Relaxed structures: Pb3SnSe4

Films of Pb3SnSe4 with (100) faces were cut to different thicknesses. Each has the bulk's composition, and bare surfaces. The in-plane lattice was held at the bulk's, and all atoms relaxed.

Pb3SnSe4 (I4/mmm), relaxed in r2SCAN+rVV10:
{"group": "I4/mmm", "cell": {"a": 6.104, "c": 12.215}, "sites": [["Pb", "2b", 0, 0, 0.5], ["Pb", "4d", 0, 0.5, 0.25], ["Se", "4c", 0, 0.5, 0], ["Se", "4e", 0, 0, 0.2464], ["Sn", "2a", 0, 0, 0]]}

The (100) surface of Pb3SnSe4 (I4/mmm), 6.1 Å film, relaxed in r2SCAN:
16
Lattice="12.2886 0 0 0 6.1399 0 0 0 16.0327" pbc="T T F"
Pb 3.094 0 6.603
Se 6.144 0 6.616
Pb 9.195 0 6.603
Pb 0 3.07 6.621
Se 3.102 3.07 6.627
Sn 6.144 3.07 6.634
Se 9.187 3.07 6.627
Se 0 0 6.698
Se 6.144 3.07 9.334
Sn 0 0 9.399
Se 3.042 0 9.406
Pb 6.144 0 9.412
Se 9.246 0 9.406
Se 0 3.07 9.417
Pb 3.05 3.07 9.43
Pb 9.238 3.07 9.43

The (100) surface of Pb3SnSe4 (I4/mmm), 6.1 Å film, relaxed in PBEsol:
16
Lattice="12.143 0 0 0 6.0654 0 0 0 16.0327" pbc="T T F"
Se 0 0 6.645
Pb 3.053 0 6.647
Se 6.072 0 6.57
Pb 9.09 0 6.647
Se 3.068 3.033 6.58
Se 9.075 3.033 6.58
Pb 0 3.033 6.662
Sn 6.072 3.033 6.673
Sn 0 0 9.359
Pb 6.072 0 9.371
Pb 3.018 3.033 9.386
Se 6.072 3.033 9.387
Pb 9.125 3.033 9.386
Se 3.004 0 9.453
Se 9.139 0 9.453
Se 0 3.033 9.462

The (100) surface of Pb3SnSe4 (I4/mmm), 6.1 Å film, relaxed in r2SCAN+rVV10:
16
Lattice="12.2154 0 0 0 6.1035 0 0 0 16.0327" pbc="T T F"
Pb 3.074 0 6.602
Se 6.108 0 6.614
Pb 9.142 0 6.602
Pb 0 3.052 6.623
Se 3.084 3.052 6.63
Sn 6.108 3.052 6.627
Se 9.132 3.052 6.63
Se 0 0 6.706
Se 6.108 3.052 9.327
Sn 0 0 9.406
Se 3.024 0 9.403
Pb 6.108 0 9.409
Se 9.191 0 9.403
Se 0 3.052 9.418
Pb 3.034 3.052 9.431
Pb 9.181 3.052 9.431

The (100) surface of Pb3SnSe4 (I4/mmm), 9.1 Å film, relaxed in r2SCAN:
24
Lattice="12.2886 0 0 0 6.1399 0 0 0 19.0654" pbc="T T F"
Se 6.144 0 6.526
Se 3.117 3.07 6.516
Se 9.172 3.07 6.516
Se 0 0 6.584
Pb 3.086 0 6.567
Pb 9.203 0 6.567
Pb 0 3.07 6.58
Sn 6.144 3.07 6.635
Sn 0 0 9.533
Se 3.04 0 9.533
Pb 6.144 0 9.533
Se 9.248 0 9.533
Se 0 3.07 9.533
Pb 3.059 3.07 9.533
Se 6.144 3.07 9.533
Pb 9.23 3.07 9.533
Sn 6.144 3.07 12.43
Se 0 0 12.482
Pb 3.086 0 12.498
Se 6.144 0 12.54
Pb 9.203 0 12.498
Pb 0 3.07 12.485
Se 3.117 3.07 12.55
Se 9.172 3.07 12.55

The (100) surface of Pb3SnSe4 (I4/mmm), 9.1 Å film, relaxed in PBEsol:
24
Lattice="12.143 0 0 0 6.0654 0 0 0 19.0654" pbc="T T F"
Se 6.072 0 6.544
Se 3.081 3.033 6.534
Se 9.062 3.033 6.534
Se 0 0 6.606
Pb 3.048 0 6.596
Pb 9.095 0 6.596
Pb 0 3.033 6.609
Sn 6.072 3.033 6.662
Sn 0 0 9.533
Se 3.002 0 9.533
Pb 6.072 0 9.533
Se 9.141 0 9.533
Se 0 3.033 9.533
Pb 3.025 3.033 9.533
Se 6.072 3.033 9.533
Pb 9.118 3.033 9.533
Sn 6.072 3.033 12.404
Se 0 0 12.46
Pb 3.048 0 12.469
Se 6.072 0 12.521
Pb 9.095 0 12.469
Pb 0 3.033 12.456
Se 3.081 3.033 12.531
Se 9.062 3.033 12.531

The (100) surface of Pb3SnSe4 (I4/mmm), 9.1 Å film, relaxed in r2SCAN+rVV10:
24
Lattice="12.2154 0 0 0 6.1035 0 0 0 19.0654" pbc="T T F"
Se 6.108 0 6.537
Se 3.098 3.052 6.528
Se 9.117 3.052 6.528
Se 0 0 6.598
Pb 3.066 0 6.577
Pb 9.149 0 6.577
Pb 0 3.052 6.59
Sn 6.108 3.052 6.643
Sn 0 0 9.533
Se 3.022 0 9.533
Pb 6.108 0 9.533
Se 9.193 0 9.533
Se 0 3.052 9.533
Pb 3.041 3.052 9.533
Se 6.108 3.052 9.533
Pb 9.174 3.052 9.533
Sn 6.108 3.052 12.422
Se 0 0 12.467
Pb 3.066 0 12.488
Se 6.108 0 12.528
Pb 9.149 0 12.488
Pb 0 3.052 12.476
Se 3.098 3.052 12.538
Se 9.117 3.052 12.538

The (100) surface of Pb3SnSe4 (I4/mmm), 12.1 Å film, relaxed in r2SCAN:
32
Lattice="12.2886 0 0 0 6.1399 0 0 0 22.0982" pbc="T T F"
Pb 3.113 0 6.503
Se 6.144 0 6.468
Pb 9.176 0 6.503
Pb 0 3.07 6.532
Se 3.098 3.07 6.479
Sn 6.144 3.07 6.515
Se 9.191 3.07 6.479
Se 0 0 6.573
Sn 0 0 9.303
Pb 6.144 0 9.345
Se 6.144 3.07 9.254
Se 3.044 0 9.359
Se 9.245 0 9.359
Se 0 3.07 9.378
Pb 3.073 3.07 9.356
Pb 9.216 3.07 9.356
Pb 3.072 0 12.743
Se 6.144 0 12.72
Pb 9.217 0 12.743
Se 3.101 3.07 12.739
Se 9.188 3.07 12.739
Se 0 0 12.845
Pb 0 3.07 12.753
Sn 6.144 3.07 12.795
Se 6.144 3.07 15.525
Sn 0 0 15.583
Se 3.046 0 15.619
Pb 6.144 0 15.566
Se 9.242 0 15.619
Se 0 3.07 15.63
Pb 3.032 3.07 15.596
Pb 9.257 3.07 15.596

The (100) surface of Pb3SnSe4 (I4/mmm), 12.1 Å film, relaxed in PBEsol:
32
Lattice="12.143 0 0 0 6.0654 0 0 0 22.0982" pbc="T T F"
Se 6.072 0 6.522
Se 3.067 3.033 6.518
Se 9.076 3.033 6.518
Se 0 0 6.609
Pb 3.064 0 6.594
Pb 9.079 0 6.594
Pb 0 3.033 6.621
Sn 6.072 3.033 6.647
Sn 0 0 9.378
Pb 6.072 0 9.409
Pb 3.033 3.033 9.409
Se 6.072 3.033 9.417
Pb 9.11 3.033 9.409
Se 3.002 0 9.456
Se 9.141 0 9.456
Se 0 3.033 9.473
Se 6.072 0 12.625
Se 3.07 3.033 12.642
Se 9.073 3.033 12.642
Se 0 0 12.681
Pb 3.039 0 12.69
Pb 9.104 0 12.69
Pb 0 3.033 12.689
Sn 6.072 3.033 12.72
Sn 0 0 15.451
Pb 6.072 0 15.477
Pb 3.007 3.033 15.504
Se 6.072 3.033 15.489
Pb 9.136 3.033 15.504
Se 3.004 0 15.58
Se 9.139 0 15.58
Se 0 3.033 15.576

The (100) surface of Pb3SnSe4 (I4/mmm), 12.1 Å film, relaxed in r2SCAN+rVV10:
32
Lattice="12.2154 0 0 0 6.1035 0 0 0 22.0982" pbc="T T F"
Pb 3.092 0 6.541
Se 6.108 0 6.504
Pb 9.124 0 6.541
Se 3.08 3.052 6.513
Se 9.136 3.052 6.513
Se 0 0 6.617
Pb 0 3.052 6.572
Sn 6.108 3.052 6.558
Se 6.108 3.052 9.306
Sn 0 0 9.354
Se 3.024 0 9.401
Pb 6.108 0 9.388
Se 9.191 0 9.401
Se 0 3.052 9.423
Pb 3.055 3.052 9.396
Pb 9.161 3.052 9.396
Pb 3.053 0 12.702
Se 6.108 0 12.675
Pb 9.162 0 12.702
Pb 0 3.052 12.71
Se 3.084 3.052 12.697
Sn 6.108 3.052 12.745
Se 9.132 3.052 12.697
Se 0 0 12.792
Sn 0 0 15.54
Pb 6.108 0 15.526
Se 6.108 3.052 15.482
Se 3.028 0 15.585
Se 9.188 0 15.585
Se 0 3.052 15.595
Pb 3.016 3.052 15.557
Pb 9.199 3.052 15.557

The (100) surface of Pb3SnSe4 (I4/mmm), 15.2 Å film, relaxed in r2SCAN:
40
Lattice="12.2886 0 0 0 6.1399 0 0 0 25.1309" pbc="T T F"
Pb 3.1 0 6.516
Se 6.144 0 6.489
Pb 9.189 0 6.516
Pb 0 3.07 6.537
Se 3.111 3.07 6.468
Se 9.177 3.07 6.468
Se 0 0 6.555
Sn 6.144 3.07 6.599
Sn 0 0 9.381
Se 3.04 0 9.422
Pb 6.144 0 9.427
Se 9.248 0 9.422
Se 0 3.07 9.431
Pb 3.061 3.07 9.407
Se 6.144 3.07 9.423
Pb 9.227 3.07 9.407
Se 0 0 12.565
Pb 3.053 0 12.565
Se 6.144 0 12.565
Pb 9.236 0 12.565
Pb 0 3.07 12.565
Se 3.121 3.07 12.565
Sn 6.144 3.07 12.565
Se 9.167 3.07 12.565
Sn 0 0 15.75
Se 3.04 0 15.709
Pb 6.144 0 15.704
Se 9.248 0 15.709
Se 0 3.07 15.7
Pb 3.061 3.07 15.724
Se 6.144 3.07 15.708
Pb 9.227 3.07 15.724
Sn 6.144 3.07 18.532
Se 0 0 18.576
Pb 3.1 0 18.615
Se 6.144 0 18.642
Pb 9.189 0 18.615
Pb 0 3.07 18.594
Se 3.111 3.07 18.663
Se 9.177 3.07 18.663

The (100) surface of Pb3SnSe4 (I4/mmm), 15.2 Å film, relaxed in PBEsol:
40
Lattice="12.143 0 0 0 6.0654 0 0 0 25.1309" pbc="T T F"
Se 6.072 0 6.542
Se 3.077 3.033 6.519
Se 9.066 3.033 6.519
Se 0 0 6.614
Pb 3.054 0 6.589
Pb 9.089 0 6.589
Pb 0 3.033 6.615
Sn 6.072 3.033 6.676
Sn 0 0 9.454
Se 3.001 0 9.481
Pb 6.072 0 9.47
Se 9.142 0 9.481
Se 0 3.033 9.496
Pb 3.028 3.033 9.453
Se 6.072 3.033 9.5
Pb 9.115 3.033 9.453
Se 0 0 12.565
Pb 3.028 0 12.565
Se 6.072 0 12.565
Pb 9.115 0 12.565
Pb 0 3.033 12.565
Se 3.083 3.033 12.565
Sn 6.072 3.033 12.565
Se 9.06 3.033 12.565
Se 3.001 0 15.649
Se 9.142 0 15.649
Se 0 3.033 15.635
Se 6.072 3.033 15.631
Sn 0 0 15.677
Pb 6.072 0 15.661
Pb 3.028 3.033 15.678
Pb 9.115 3.033 15.678
Se 0 0 18.517
Pb 3.054 0 18.542
Pb 9.089 0 18.542
Pb 0 3.033 18.516
Sn 6.072 3.033 18.455
Se 6.072 0 18.589
Se 3.077 3.033 18.612
Se 9.066 3.033 18.612

The (100) surface of Pb3SnSe4 (I4/mmm), 15.2 Å film, relaxed in r2SCAN+rVV10:
40
Lattice="12.2154 0 0 0 6.1035 0 0 0 25.1309" pbc="T T F"
Pb 3.077 0 6.547
Se 6.108 0 6.52
Pb 9.138 0 6.547
Se 3.093 3.052 6.499
Se 9.122 3.052 6.499
Se 0 0 6.592
Pb 0 3.052 6.568
Sn 6.108 3.052 6.629
Sn 0 0 9.419
Pb 3.044 3.052 9.434
Pb 9.171 3.052 9.434
Se 3.022 0 9.45
Pb 6.108 0 9.452
Se 9.194 0 9.45
Se 0 3.052 9.46
Se 6.108 3.052 9.456
Se 0 0 12.565
Pb 3.038 0 12.565
Se 6.108 0 12.565
Pb 9.177 0 12.565
Pb 0 3.052 12.565
Se 3.102 3.052 12.565
Sn 6.108 3.052 12.565
Se 9.113 3.052 12.565
Sn 0 0 15.712
Se 3.022 0 15.681
Pb 6.108 0 15.678
Se 9.194 0 15.681
Se 0 3.052 15.671
Pb 3.044 3.052 15.696
Se 6.108 3.052 15.675
Pb 9.171 3.052 15.696
Se 0 0 18.538
Sn 6.108 3.052 18.502
Pb 3.077 0 18.584
Se 6.108 0 18.611
Pb 9.138 0 18.584
Pb 0 3.052 18.563
Se 3.093 3.052 18.632
Se 9.122 3.052 18.632
